Computed properties of Mo3RhPt2 (P4/mmm)

Mo3RhPt2 was derived from Ta3RhPt2 (P4/mmm) by replacing Ta by Mo.

We optimised the atoms and lattice with plane-wave PBEsol in our DFT code, keeping the symmetry.

Computing times, on virtual CPUs of a shared AMD EPYC server
Method | k-points | One run
PBEsol (our DFT code) | 13×13×3 | 27 s on 1 CPU
r2SCAN (our DFT code) | 13×13×3 | 38 s on 1 CPU
TM (VASP) | 13×13×3 | not given
HSE06 (our DFT code) | 11×11×3 | 48 s on 4 CPUs
HISS+SOC (our DFT code) | 11×11×3 | 2.4 min on 16 CPUs
PBEsol+DMFT (w2dynamics) | 18×18×4 | not given
One run is the wall time to compute the 6-atom cell from scratch, at fixed geometry with those k-points, plus any analysis of its bands, orbitals and charges, which differs between methods. DMFT's k-points and times are for primitive cells, which can have fewer atoms, and one run covers its bands and all the iterations of its loop.

The plasma energy is the unscreened one, from the bands' slopes on the Fermi surface, which was sampled on a fine grid of its own, and not on the k-mesh. It is not the plasmon's energy, which is shifted by transitions between bands. Among metals that have been measured, Drude fits to optical data mostly come within 10% of such values for simple and noble metals. They are up to about 40% lower for transition metals and their compounds, and lower still for strongly correlated ones. The mean over directions is a root mean square. Spin-orbit coupling can matter with Pt: in tests on metals with 5d elements, it lowered the plasma energy by 5% typically and 17% at most. The product ρλ of resistivity and mean free path follows from the Fermi surface alone, which was sampled on a fine grid of its own, and not on the k-mesh. It assumes one mean free path λ for all electrons, and gives neither ρ nor λ by itself. The smaller it is, the less resistivity a thin film's or wire's surfaces add. As a guide to real films it is rough: among metals that have been measured, fits to resistivity against thickness match it for some, and are larger for most, at times tenfold. The mean over directions is a harmonic one, and can be far from the value in any one direction: here the values in the basal plane and along c differ by a factor of up to 2.0. Spin-orbit coupling can matter with Pt: in tests on W and Pt, it raised ρλ by 10 to 25%.

The crystal is tetragonal, P4/mmm (No. 123), with a = 2.699 Å, c = 12.093 Å. Its sites are Rh 1d (1/2, 1/2, 1/2); Mo 1a (0, 0, 0), 2g (0, 0, 0.3398); Pt 2h (1/2, 1/2, 0.1693).

Method | Formation energy (eV/atom) | Volume per atom (Å³) | Drude plasma energy (mean over directions), in eV | Resistivity times mean free path, ρλ (mean over directions), in 10⁻¹⁶ Ω m²
PBEsol | −0.273 | 14.68 | 5.91 | 8.95

It has no band gap in PBEsol, and the states at the Fermi level are mainly Mo d and Pt d. It has none in HSE06 or HISS+SOC either. Dynamical mean-field theory (PBEsol+DMFT in w2dynamics; U = 3.2 eV and J = 0.53 eV on Mo d; U = 4.5 eV and J = 0.67 eV on Rh d) describes the paramagnet at 600 K. Such results depend on U and J. The paramagnet is a Fermi liquid. It has a mass enhancement of 1.1 and no large unscreened d moment.

At 0 K, PBEsol finds an imaginary vibration in a supercell of 432 atoms, which may only come from too few k-points, though PBEsol in the program VASP finds no imaginary vibration at the zone centre.